Relaxed structures: NbIr3

In NbIr3, a fraction x of the Nb atoms was replaced by Hf. Every composition used one cell of 12 atoms with 3 of these sites, and the atoms and the lattice relaxed.

NbIr3 (R-3m), relaxed in r2SCAN (our DFT code):
{"group": "R-3m", "cell": {"a": 5.515, "c": 6.752}, "sites": [["Ir", "9e", 0, 0.5, 0], ["Nb", "3a", 0, 0, 0]]}

NbIr3 (started in R-3m), relaxed in PBEsol (our DFT code):
{"group": "Pm-3m", "cell": {"a": 3.882}, "sites": [["Ir", "3c", 0, 0.5, 0.5], ["Nb", "1a", 0, 0, 0]]}

NbIr3 (R-3m), relaxed in AM05 (VASP):
{"group": "R-3m", "cell": {"a": 5.489, "c": 6.721}, "sites": [["Ir", "9e", 0, 0.5, 0], ["Nb", "3a", 0, 0, 0]]}

NbIr3 (started in R-3m), relaxed in OFR2 (VASP):
{"group": "Pm-3m", "cell": {"a": 3.888}, "sites": [["Ir", "3c", 0, 0.5, 0.5], ["Nb", "1a", 0, 0, 0]]}

NbIr3 (R-3m), relaxed in HSE06 (our DFT code):
{"group": "R-3m", "cell": {"a": 5.489, "c": 6.719}, "sites": [["Ir", "9e", 0, 0.5, 0], ["Nb", "3a", 0, 0, 0]]}

HfNb2Ir9 (P-3m1), relaxed in PBEsol (our DFT code):
{"group": "P-3m1", "cell": {"a": 5.509, "c": 6.744}, "sites": [["Hf", "1a", 0, 0, 0], ["Ir", "3e", 0, 0.5, 0], ["Ir", "6i", 0.1682, 0.3364, 0.3368], ["Nb", "2d", "1/3", "2/3", 0.6678]]}

HfNb2Ir9 (P-3m1), relaxed in AM05 (VASP):
{"group": "P-3m1", "cell": {"a": 5.502, "c": 6.737}, "sites": [["Hf", "1a", 0, 0, 0], ["Ir", "3e", 0, 0.5, 0], ["Ir", "6i", 0.1679, 0.3358, 0.3361], ["Nb", "2d", "1/3", "2/3", 0.6675]]}

HfNb2Ir9 (P-3m1), relaxed in OFR2 (VASP):
{"group": "P-3m1", "cell": {"a": 5.516, "c": 6.755}, "sites": [["Hf", "1a", 0, 0, 0], ["Ir", "3e", 0, 0.5, 0], ["Ir", "6i", 0.1681, 0.3361, 0.3365], ["Nb", "2d", "1/3", "2/3", 0.6677]]}

HfNb2Ir9 (P-3m1), relaxed in HSE06 (our DFT code):
{"group": "P-3m1", "cell": {"a": 5.51, "c": 6.748}, "sites": [["Hf", "1a", 0, 0, 0], ["Ir", "3e", 0, 0.5, 0], ["Ir", "6i", 0.1683, 0.3366, 0.337], ["Nb", "2d", "1/3", "2/3", 0.6677]]}

HfNb2Ir9 (P-3m1), relaxed in LDA (SIESTA):
{"group": "P-3m1", "cell": {"a": 5.48, "c": 6.71}, "sites": [["Hf", "1a", 0, 0, 0], ["Ir", "3e", 0, 0.5, 0], ["Ir", "6i", 0.168, 0.336, 0.3363], ["Nb", "2d", "1/3", "2/3", 0.6677]]}

Hf2NbIr9 (P-3m1), relaxed in PBEsol (our DFT code):
{"group": "P-3m1", "cell": {"a": 5.527, "c": 6.771}, "sites": [["Hf", "2d", "1/3", "2/3", 0.6654], ["Ir", "3e", 0, 0.5, 0], ["Ir", "6i", 0.1653, 0.3307, 0.3299], ["Nb", "1a", 0, 0, 0]]}

Hf2NbIr9 (P-3m1), relaxed in AM05 (VASP):
{"group": "P-3m1", "cell": {"a": 5.516, "c": 6.758}, "sites": [["Hf", "2d", "1/3", "2/3", 0.6659], ["Ir", "3e", 0, 0.5, 0], ["Ir", "6i", 0.1656, 0.3313, 0.3307], ["Nb", "1a", 0, 0, 0]]}

Hf2NbIr9 (P-3m1), relaxed in HSE06 (our DFT code):
{"group": "P-3m1", "cell": {"a": 5.534, "c": 6.778}, "sites": [["Hf", "2d", "1/3", "2/3", 0.6653], ["Ir", "3e", 0, 0.5, 0], ["Ir", "6i", 0.1653, 0.3305, 0.3297], ["Nb", "1a", 0, 0, 0]]}

HfIr3 (Pm-3m), relaxed in r2SCAN (our DFT code):
{"group": "Pm-3m", "cell": {"a": 3.942}, "sites": [["Hf", "1a", 0, 0, 0], ["Ir", "3c", 0, 0.5, 0.5]]}

HfIr3 (Pm-3m), relaxed in AM05 (VASP):
{"group": "Pm-3m", "cell": {"a": 3.912}, "sites": [["Hf", "1a", 0, 0, 0], ["Ir", "3c", 0, 0.5, 0.5]]}

HfIr3 (Pm-3m), relaxed in OFR2 (VASP):
{"group": "Pm-3m", "cell": {"a": 3.926}, "sites": [["Hf", "1a", 0, 0, 0], ["Ir", "3c", 0, 0.5, 0.5]]}

HfIr3 (Pm-3m), relaxed in HSE06 (our DFT code):
{"group": "Pm-3m", "cell": {"a": 3.931}, "sites": [["Hf", "1a", 0, 0, 0], ["Ir", "3c", 0, 0.5, 0.5]]}
